Relaxed structures: La2Ti2O7

Biaxial strain was applied to La2Ti2O7 in the (010) plane. Positive strain is tensile. The atoms and the rest of the lattice relaxed, so that the only stress is the imposed one.

La2Ti2O7 (Cmc21), -0.5% biaxial strain in the (010) plane, relaxed in PBEsol:
{"group": "Cmc2_1", "cell": {"a": 3.873, "b": 25.529, "c": 5.501}, "sites": [["La", "4a", 0, 0.297, 0.3372], ["La", "4a", 0, 0.4473, 0.7534], ["O", "4a", 0, 0.0107, 0.0257], ["O", "4a", 0, 0.0922, 0.4404], ["O", "4a", 0, 0.1166, 0.9517], ["O", "4a", 0, 0.2029, 0.5636], ["O", "4a", 0, 0.2197, 0.0801], ["O", "4a", 0, 0.3465, 0.7555], ["O", "4a", 0, 0.451, 0.2326], ["Ti", "4a", 0, 0.0602, 0.7594], ["Ti", "4a", 0, 0.1627, 0.2959]]}

La2Ti2O7 (Cmc21), -1% biaxial strain in the (010) plane, relaxed in PBEsol:
{"group": "Cmc2_1", "cell": {"a": 3.853, "b": 25.624, "c": 5.473}, "sites": [["La", "4a", 0, 0.2969, 0.3357], ["La", "4a", 0, 0.4473, 0.7518], ["O", "4a", 0, 0.0103, 0.026], ["O", "4a", 0, 0.0923, 0.4411], ["O", "4a", 0, 0.1161, 0.9535], ["O", "4a", 0, 0.2029, 0.5638], ["O", "4a", 0, 0.2195, 0.0798], ["O", "4a", 0, 0.3466, 0.7559], ["O", "4a", 0, 0.4512, 0.2335], ["Ti", "4a", 0, 0.06, 0.7591], ["Ti", "4a", 0, 0.1625, 0.2955]]}

La2Ti2O7 (Cmc21), -1.5% biaxial strain in the (010) plane, relaxed in PBEsol:
{"group": "Cmc2_1", "cell": {"a": 3.834, "b": 25.729, "c": 5.446}, "sites": [["La", "4a", 0, 0.2968, 0.3345], ["La", "4a", 0, 0.4474, 0.7509], ["O", "4a", 0, 0.0101, 0.0259], ["O", "4a", 0, 0.0923, 0.4416], ["O", "4a", 0, 0.1157, 0.9548], ["O", "4a", 0, 0.2029, 0.564], ["O", "4a", 0, 0.2194, 0.0797], ["O", "4a", 0, 0.3467, 0.7562], ["O", "4a", 0, 0.4514, 0.234], ["Ti", "4a", 0, 0.0599, 0.7589], ["Ti", "4a", 0, 0.1623, 0.2951]]}

La2Ti2O7 (Cmc21), -1.5% biaxial strain in the (010) plane, other dimensions held, relaxed in PBEsol:
{"group": "Cmc2_1", "cell": {"a": 3.834, "b": 25.425, "c": 5.446}, "sites": [["La", "4a", 0, 0.2979, 0.3345], ["La", "4a", 0, 0.4472, 0.7506], ["O", "4a", 0, 0.0101, 0.0264], ["O", "4a", 0, 0.0924, 0.4407], ["O", "4a", 0, 0.1169, 0.9527], ["O", "4a", 0, 0.2035, 0.5649], ["O", "4a", 0, 0.2201, 0.0792], ["O", "4a", 0, 0.3464, 0.7581], ["O", "4a", 0, 0.4508, 0.2351], ["Ti", "4a", 0, 0.0602, 0.758], ["Ti", "4a", 0, 0.1632, 0.2955]]}
